Relaxed structures: VWIrNi

In VWIrNi, every Ni atom was replaced by Cu, Pt or Au. Each began in the structure of VWIrNi, and the atoms and the lattice relaxed within its symmetry.

VWIrNi (Pmmm), relaxed in PBEsol (our DFT code):
{"group": "Pmmm", "cell": {"a": 3.665, "b": 3.75, "c": 3.823}, "sites": [["Ir", "1d", 0.5, 0, 0.5], ["Ni", "1g", 0, 0.5, 0.5], ["V", "1a", 0, 0, 0], ["W", "1f", 0.5, 0.5, 0]]}

VWIrNi (Pmmm), relaxed in LDA (VASP):
{"group": "Pmmm", "cell": {"a": 3.639, "b": 3.728, "c": 3.806}, "sites": [["Ir", "1d", 0.5, 0, 0.5], ["Ni", "1g", 0, 0.5, 0.5], ["V", "1a", 0, 0, 0], ["W", "1f", 0.5, 0.5, 0]]}

VWIrNi (Pmmm), relaxed in MS0 (VASP):
{"group": "Pmmm", "cell": {"a": 3.638, "b": 3.764, "c": 3.83}, "sites": [["Ir", "1d", 0.5, 0, 0.5], ["Ni", "1g", 0, 0.5, 0.5], ["V", "1a", 0, 0, 0], ["W", "1f", 0.5, 0.5, 0]]}

VWIrNi (Pmmm), relaxed in r2SCAN+rVV10 (our DFT code):
{"group": "Pmmm", "cell": {"a": 3.663, "b": 3.76, "c": 3.831}, "sites": [["Ir", "1d", 0.5, 0, 0.5], ["Ni", "1g", 0, 0.5, 0.5], ["V", "1a", 0, 0, 0], ["W", "1f", 0.5, 0.5, 0]]}

VWIrNi (Pmmm), relaxed in HSE06 (our DFT code):
{"group": "Pmmm", "cell": {"a": 3.642, "b": 3.76, "c": 3.844}, "sites": [["Ir", "1d", 0.5, 0, 0.5], ["Ni", "1g", 0, 0.5, 0.5], ["V", "1a", 0, 0, 0], ["W", "1f", 0.5, 0.5, 0]]}

VWIrNi (Pmmm), relaxed in HSE12 (our DFT code):
{"group": "Pmmm", "cell": {"a": 3.629, "b": 3.758, "c": 3.843}, "sites": [["Ir", "1d", 0.5, 0, 0.5], ["Ni", "1g", 0, 0.5, 0.5], ["V", "1a", 0, 0, 0], ["W", "1f", 0.5, 0.5, 0]]}

VWIrNi (Pmmm), relaxed in vdW-DF-cx (SIESTA):
{"group": "Pmmm", "cell": {"a": 3.675, "b": 3.767, "c": 3.83}, "sites": [["Ir", "1d", 0.5, 0, 0.5], ["Ni", "1g", 0, 0.5, 0.5], ["V", "1a", 0, 0, 0], ["W", "1f", 0.5, 0.5, 0]]}

VWIrCu (Pmmm), relaxed in PBEsol (our DFT code):
{"group": "Pmmm", "cell": {"a": 3.702, "b": 3.728, "c": 3.888}, "sites": [["Cu", "1g", 0, 0.5, 0.5], ["Ir", "1d", 0.5, 0, 0.5], ["V", "1a", 0, 0, 0], ["W", "1f", 0.5, 0.5, 0]]}

VWIrCu (Pmmm), relaxed in LDA (VASP):
{"group": "Pmmm", "cell": {"a": 3.674, "b": 3.708, "c": 3.871}, "sites": [["Cu", "1g", 0, 0.5, 0.5], ["Ir", "1d", 0.5, 0, 0.5], ["V", "1a", 0, 0, 0], ["W", "1f", 0.5, 0.5, 0]]}

VWIrCu (Pmmm), relaxed in MS0 (VASP):
{"group": "Pmmm", "cell": {"a": 3.655, "b": 3.768, "c": 3.883}, "sites": [["Cu", "1g", 0, 0.5, 0.5], ["Ir", "1d", 0.5, 0, 0.5], ["V", "1a", 0, 0, 0], ["W", "1f", 0.5, 0.5, 0]]}

VWIrCu (Pmmm), relaxed in HSE06 (our DFT code):
{"group": "Pmmm", "cell": {"a": 3.684, "b": 3.76, "c": 3.907}, "sites": [["Cu", "1g", 0, 0.5, 0.5], ["Ir", "1d", 0.5, 0, 0.5], ["V", "1a", 0, 0, 0], ["W", "1f", 0.5, 0.5, 0]]}

VWIrCu (Pmmm), relaxed in HSE12 (our DFT code):
{"group": "Pmmm", "cell": {"a": 3.672, "b": 3.76, "c": 3.907}, "sites": [["Cu", "1g", 0, 0.5, 0.5], ["Ir", "1d", 0.5, 0, 0.5], ["V", "1a", 0, 0, 0], ["W", "1f", 0.5, 0.5, 0]]}

VWIrCu (Pmmm), relaxed in vdW-DF-cx (SIESTA):
{"group": "Pmmm", "cell": {"a": 3.698, "b": 3.756, "c": 3.899}, "sites": [["Cu", "1g", 0, 0.5, 0.5], ["Ir", "1d", 0.5, 0, 0.5], ["V", "1a", 0, 0, 0], ["W", "1f", 0.5, 0.5, 0]]}

VWIrPt (Pmmm), relaxed in PBEsol (our DFT code):
{"group": "Pmmm", "cell": {"a": 3.8, "b": 3.848, "c": 3.892}, "sites": [["Ir", "1g", 0, 0.5, 0.5], ["Pt", "1d", 0.5, 0, 0.5], ["V", "1a", 0, 0, 0], ["W", "1f", 0.5, 0.5, 0]]}

VWIrPt (Pmmm), relaxed in LDA (VASP):
{"group": "Pmmm", "cell": {"a": 3.784, "b": 3.83, "c": 3.874}, "sites": [["Ir", "1g", 0, 0.5, 0.5], ["Pt", "1d", 0.5, 0, 0.5], ["V", "1a", 0, 0, 0], ["W", "1f", 0.5, 0.5, 0]]}

VWIrPt (Pmmm), relaxed in MS0 (VASP):
{"group": "Pmmm", "cell": {"a": 3.794, "b": 3.833, "c": 3.888}, "sites": [["Ir", "1g", 0, 0.5, 0.5], ["Pt", "1d", 0.5, 0, 0.5], ["V", "1a", 0, 0, 0], ["W", "1f", 0.5, 0.5, 0]]}

VWIrPt (Pmmm), relaxed in HSE06 (our DFT code):
{"group": "Pmmm", "cell": {"a": 3.806, "b": 3.845, "c": 3.898}, "sites": [["Ir", "1g", 0, 0.5, 0.5], ["Pt", "1d", 0.5, 0, 0.5], ["V", "1a", 0, 0, 0], ["W", "1f", 0.5, 0.5, 0]]}

VWIrPt (Pmmm), relaxed in HSE12 (our DFT code):
{"group": "Pmmm", "cell": {"a": 3.8, "b": 3.838, "c": 3.895}, "sites": [["Ir", "1g", 0, 0.5, 0.5], ["Pt", "1d", 0.5, 0, 0.5], ["V", "1a", 0, 0, 0], ["W", "1f", 0.5, 0.5, 0]]}

VWIrPt (Pmmm), relaxed in vdW-DF-cx (SIESTA):
{"group": "Pmmm", "cell": {"a": 3.81, "b": 3.862, "c": 3.903}, "sites": [["Ir", "1g", 0, 0.5, 0.5], ["Pt", "1d", 0.5, 0, 0.5], ["V", "1a", 0, 0, 0], ["W", "1f", 0.5, 0.5, 0]]}

VWIrAu (Pmmm), relaxed in PBEsol (our DFT code):
{"group": "Pmmm", "cell": {"a": 3.764, "b": 3.865, "c": 4.016}, "sites": [["Au", "1d", 0.5, 0, 0.5], ["Ir", "1g", 0, 0.5, 0.5], ["V", "1a", 0, 0, 0], ["W", "1f", 0.5, 0.5, 0]]}

VWIrAu (Pmmm), relaxed in LDA (VASP):
{"group": "Pmmm", "cell": {"a": 3.746, "b": 3.843, "c": 3.996}, "sites": [["Au", "1d", 0.5, 0, 0.5], ["Ir", "1g", 0, 0.5, 0.5], ["V", "1a", 0, 0, 0], ["W", "1f", 0.5, 0.5, 0]]}

VWIrAu (Pmmm), relaxed in MS0 (VASP):
{"group": "Pmmm", "cell": {"a": 3.773, "b": 3.821, "c": 4.027}, "sites": [["Au", "1d", 0.5, 0, 0.5], ["Ir", "1g", 0, 0.5, 0.5], ["V", "1a", 0, 0, 0], ["W", "1f", 0.5, 0.5, 0]]}

VWIrAu (Pmmm), relaxed in r2SCAN+rVV10 (our DFT code):
{"group": "Pmmm", "cell": {"a": 3.768, "b": 3.866, "c": 4.034}, "sites": [["Au", "1d", 0.5, 0, 0.5], ["Ir", "1g", 0, 0.5, 0.5], ["V", "1a", 0, 0, 0], ["W", "1f", 0.5, 0.5, 0]]}

VWIrAu (Pmmm), relaxed in HSE06 (our DFT code):
{"group": "Pmmm", "cell": {"a": 3.774, "b": 3.835, "c": 4.056}, "sites": [["Au", "1d", 0.5, 0, 0.5], ["Ir", "1g", 0, 0.5, 0.5], ["V", "1a", 0, 0, 0], ["W", "1f", 0.5, 0.5, 0]]}

VWIrAu (Pmmm), relaxed in HSE12 (our DFT code):
{"group": "Pmmm", "cell": {"a": 3.777, "b": 3.819, "c": 4.056}, "sites": [["Au", "1d", 0.5, 0, 0.5], ["Ir", "1g", 0, 0.5, 0.5], ["V", "1a", 0, 0, 0], ["W", "1f", 0.5, 0.5, 0]]}

VWIrAu (Pmmm), relaxed in vdW-DF-cx (SIESTA):
{"group": "Pmmm", "cell": {"a": 3.77, "b": 3.904, "c": 4.025}, "sites": [["Au", "1d", 0.5, 0, 0.5], ["Ir", "1g", 0, 0.5, 0.5], ["V", "1a", 0, 0, 0], ["W", "1f", 0.5, 0.5, 0]]}

VWIrPt (Pmmm), held on the lattice of VWIrNi, relaxed in r2SCAN (our DFT code):
{"group": "Pmmm", "cell": {"a": 3.675, "b": 3.768, "c": 3.841}, "sites": [["Ir", "1d", 0.5, 0, 0.5], ["Pt", "1g", 0, 0.5, 0.5], ["V", "1a", 0, 0, 0], ["W", "1f", 0.5, 0.5, 0]]}

VWIrPt (Pmmm), held on the lattice of VWIrNi, relaxed in PBEsol (our DFT code):
{"group": "Pmmm", "cell": {"a": 3.665, "b": 3.75, "c": 3.823}, "sites": [["Ir", "1d", 0.5, 0, 0.5], ["Pt", "1g", 0, 0.5, 0.5], ["V", "1a", 0, 0, 0], ["W", "1f", 0.5, 0.5, 0]]}

VWIrPt (Pmmm), held on the lattice of VWIrNi, relaxed in LDA (VASP):
{"group": "Pmmm", "cell": {"a": 3.639, "b": 3.728, "c": 3.806}, "sites": [["Ir", "1d", 0.5, 0, 0.5], ["Pt", "1g", 0, 0.5, 0.5], ["V", "1a", 0, 0, 0], ["W", "1f", 0.5, 0.5, 0]]}

VWIrPt (Pmmm), held on the lattice of VWIrNi, relaxed in MS0 (VASP):
{"group": "Pmmm", "cell": {"a": 3.638, "b": 3.762, "c": 3.83}, "sites": [["Ir", "1d", 0.5, 0, 0.5], ["Pt", "1g", 0, 0.5, 0.5], ["V", "1a", 0, 0, 0], ["W", "1f", 0.5, 0.5, 0]]}

VWIrPt (Pmmm), held on the lattice of VWIrNi, relaxed in HSE06 (our DFT code):
{"group": "Pmmm", "cell": {"a": 3.643, "b": 3.759, "c": 3.844}, "sites": [["Ir", "1d", 0.5, 0, 0.5], ["Pt", "1g", 0, 0.5, 0.5], ["V", "1a", 0, 0, 0], ["W", "1f", 0.5, 0.5, 0]]}

VWIrPt (Pmmm), held on the lattice of VWIrNi, relaxed in HSE12 (our DFT code):
{"group": "Pmmm", "cell": {"a": 3.629, "b": 3.758, "c": 3.842}, "sites": [["Ir", "1d", 0.5, 0, 0.5], ["Pt", "1g", 0, 0.5, 0.5], ["V", "1a", 0, 0, 0], ["W", "1f", 0.5, 0.5, 0]]}

VWIrPt (Pmmm), held on the lattice of VWIrNi, relaxed in vdW-DF-cx (SIESTA):
{"group": "Pmmm", "cell": {"a": 3.674, "b": 3.768, "c": 3.83}, "sites": [["Ir", "1d", 0.5, 0, 0.5], ["Pt", "1g", 0, 0.5, 0.5], ["V", "1a", 0, 0, 0], ["W", "1f", 0.5, 0.5, 0]]}
